Relaxed structures: YNi2Zn3

In YNi2Zn3, every Ni atom was replaced by Cu, Rh or Au. Each began in the structure of YNi2Zn3, and the atoms and the lattice relaxed within its symmetry.

YNi2Zn3 (P6/mmm), relaxed in LDA (VASP):
{"group": "P6/mmm", "cell": {"a": 4.995, "c": 3.973}, "sites": [["Ni", "2c", "1/3", "2/3", 0], ["Y", "1a", 0, 0, 0], ["Zn", "3g", 0, 0.5, 0.5]]}

YNi2Zn3 (P6/mmm), relaxed in SOGGA (VASP):
{"group": "P6/mmm", "cell": {"a": 5.036, "c": 4.012}, "sites": [["Ni", "2c", "1/3", "2/3", 0], ["Y", "1a", 0, 0, 0], ["Zn", "3g", 0, 0.5, 0.5]]}

YNi2Zn3 (P6/mmm), relaxed in BLYP (SIESTA):
{"group": "P6/mmm", "cell": {"a": 5.141, "c": 4.1}, "sites": [["Ni", "2c", "1/3", "2/3", 0], ["Y", "1a", 0, 0, 0], ["Zn", "3g", 0, 0.5, 0.5]]}

YCu2Zn3 (P6/mmm), relaxed in LDA (VASP):
{"group": "P6/mmm", "cell": {"a": 5.025, "c": 4.07}, "sites": [["Cu", "2c", "1/3", "2/3", 0], ["Y", "1a", 0, 0, 0], ["Zn", "3g", 0, 0.5, 0.5]]}

YCu2Zn3 (P6/mmm), relaxed in SOGGA (VASP):
{"group": "P6/mmm", "cell": {"a": 5.073, "c": 4.104}, "sites": [["Cu", "2c", "1/3", "2/3", 0], ["Y", "1a", 0, 0, 0], ["Zn", "3g", 0, 0.5, 0.5]]}

YCu2Zn3 (P6/mmm), relaxed in r2SCAN+rVV10 (our DFT code):
{"group": "P6/mmm", "cell": {"a": 5.099, "c": 4.114}, "sites": [["Cu", "2c", "1/3", "2/3", 0], ["Y", "1a", 0, 0, 0], ["Zn", "3g", 0, 0.5, 0.5]]}

YCu2Zn3 (P6/mmm), relaxed in HISS (our DFT code):
{"group": "P6/mmm", "cell": {"a": 5.167, "c": 4.182}, "sites": [["Cu", "2c", "1/3", "2/3", 0], ["Y", "1a", 0, 0, 0], ["Zn", "3g", 0, 0.5, 0.5]]}

YCu2Zn3 (P6/mmm), relaxed in BLYP (SIESTA):
{"group": "P6/mmm", "cell": {"a": 5.171, "c": 4.213}, "sites": [["Cu", "2c", "1/3", "2/3", 0], ["Y", "1a", 0, 0, 0], ["Zn", "3g", 0, 0.5, 0.5]]}

YRh2Zn3 (P6/mmm), relaxed in LDA (VASP):
{"group": "P6/mmm", "cell": {"a": 5.16, "c": 4.105}, "sites": [["Rh", "2c", "1/3", "2/3", 0], ["Y", "1a", 0, 0, 0], ["Zn", "3g", 0, 0.5, 0.5]]}

YRh2Zn3 (P6/mmm), relaxed in SOGGA (VASP):
{"group": "P6/mmm", "cell": {"a": 5.19, "c": 4.134}, "sites": [["Rh", "2c", "1/3", "2/3", 0], ["Y", "1a", 0, 0, 0], ["Zn", "3g", 0, 0.5, 0.5]]}

YRh2Zn3 (P6/mmm), relaxed in HISS (our DFT code):
{"group": "P6/mmm", "cell": {"a": 5.274, "c": 4.14}, "sites": [["Rh", "2c", "1/3", "2/3", 0], ["Y", "1a", 0, 0, 0], ["Zn", "3g", 0, 0.5, 0.5]]}

YRh2Zn3 (P6/mmm), relaxed in BLYP (SIESTA):
{"group": "P6/mmm", "cell": {"a": 5.33, "c": 4.261}, "sites": [["Rh", "2c", "1/3", "2/3", 0], ["Y", "1a", 0, 0, 0], ["Zn", "3g", 0, 0.5, 0.5]]}

YAu2Zn3 (P6/mmm), relaxed in PBEsol (our DFT code):
{"group": "P6/mmm", "cell": {"a": 5.247, "c": 4.408}, "sites": [["Au", "2c", "1/3", "2/3", 0], ["Y", "1a", 0, 0, 0], ["Zn", "3g", 0, 0.5, 0.5]]}

YAu2Zn3 (P6/mmm), relaxed in LDA (VASP):
{"group": "P6/mmm", "cell": {"a": 5.196, "c": 4.375}, "sites": [["Au", "2c", "1/3", "2/3", 0], ["Y", "1a", 0, 0, 0], ["Zn", "3g", 0, 0.5, 0.5]]}

YAu2Zn3 (P6/mmm), relaxed in SOGGA (VASP):
{"group": "P6/mmm", "cell": {"a": 5.227, "c": 4.394}, "sites": [["Au", "2c", "1/3", "2/3", 0], ["Y", "1a", 0, 0, 0], ["Zn", "3g", 0, 0.5, 0.5]]}

YAu2Zn3 (P6/mmm), relaxed in r2SCAN+rVV10 (our DFT code):
{"group": "P6/mmm", "cell": {"a": 5.264, "c": 4.411}, "sites": [["Au", "2c", "1/3", "2/3", 0], ["Y", "1a", 0, 0, 0], ["Zn", "3g", 0, 0.5, 0.5]]}

YAu2Zn3 (P6/mmm), relaxed in HISS (our DFT code):
{"group": "P6/mmm", "cell": {"a": 5.304, "c": 4.445}, "sites": [["Au", "2c", "1/3", "2/3", 0], ["Y", "1a", 0, 0, 0], ["Zn", "3g", 0, 0.5, 0.5]]}

YAu2Zn3 (P6/mmm), relaxed in HSE06 (our DFT code):
{"group": "P6/mmm", "cell": {"a": 5.315, "c": 4.461}, "sites": [["Au", "2c", "1/3", "2/3", 0], ["Y", "1a", 0, 0, 0], ["Zn", "3g", 0, 0.5, 0.5]]}

YAu2Zn3 (P6/mmm), relaxed in BLYP (SIESTA):
{"group": "P6/mmm", "cell": {"a": 5.355, "c": 4.552}, "sites": [["Au", "2c", "1/3", "2/3", 0], ["Y", "1a", 0, 0, 0], ["Zn", "3g", 0, 0.5, 0.5]]}

YAu2Zn3 (P6/mmm), held on the lattice of YNi2Zn3, relaxed in r2SCAN (our DFT code):
{"group": "P6/mmm", "cell": {"a": 5.085, "c": 4.028}, "sites": [["Au", "2c", "1/3", "2/3", 0], ["Y", "1a", 0, 0, 0], ["Zn", "3g", 0, 0.5, 0.5]]}

YAu2Zn3 (P6/mmm), held on the lattice of YNi2Zn3, relaxed in PBEsol (our DFT code):
{"group": "P6/mmm", "cell": {"a": 5.05, "c": 4.013}, "sites": [["Au", "2c", "1/3", "2/3", 0], ["Y", "1a", 0, 0, 0], ["Zn", "3g", 0, 0.5, 0.5]]}

YAu2Zn3 (P6/mmm), held on the lattice of YNi2Zn3, relaxed in LDA (VASP):
{"group": "P6/mmm", "cell": {"a": 4.995, "c": 3.973}, "sites": [["Au", "2c", "1/3", "2/3", 0], ["Y", "1a", 0, 0, 0], ["Zn", "3g", 0, 0.5, 0.5]]}

YAu2Zn3 (P6/mmm), held on the lattice of YNi2Zn3, relaxed in SOGGA (VASP):
{"group": "P6/mmm", "cell": {"a": 5.036, "c": 4.012}, "sites": [["Au", "2c", "1/3", "2/3", 0], ["Y", "1a", 0, 0, 0], ["Zn", "3g", 0, 0.5, 0.5]]}

YAu2Zn3 (P6/mmm), held on the lattice of YNi2Zn3, relaxed in r2SCAN+rVV10 (our DFT code):
{"group": "P6/mmm", "cell": {"a": 5.064, "c": 4.015}, "sites": [["Au", "2c", "1/3", "2/3", 0], ["Y", "1a", 0, 0, 0], ["Zn", "3g", 0, 0.5, 0.5]]}

YAu2Zn3 (P6/mmm), held on the lattice of YNi2Zn3, relaxed in HISS (our DFT code):
{"group": "P6/mmm", "cell": {"a": 5.143, "c": 4.004}, "sites": [["Au", "2c", "1/3", "2/3", 0], ["Y", "1a", 0, 0, 0], ["Zn", "3g", 0, 0.5, 0.5]]}

YAu2Zn3 (P6/mmm), held on the lattice of YNi2Zn3, relaxed in HSE06 (our DFT code):
{"group": "P6/mmm", "cell": {"a": 5.157, "c": 4.02}, "sites": [["Au", "2c", "1/3", "2/3", 0], ["Y", "1a", 0, 0, 0], ["Zn", "3g", 0, 0.5, 0.5]]}

YAu2Zn3 (P6/mmm), held on the lattice of YNi2Zn3, relaxed in BLYP (SIESTA):
{"group": "P6/mmm", "cell": {"a": 5.14, "c": 4.102}, "sites": [["Au", "2c", "1/3", "2/3", 0], ["Y", "1a", 0, 0, 0], ["Zn", "3g", 0, 0.5, 0.5]]}
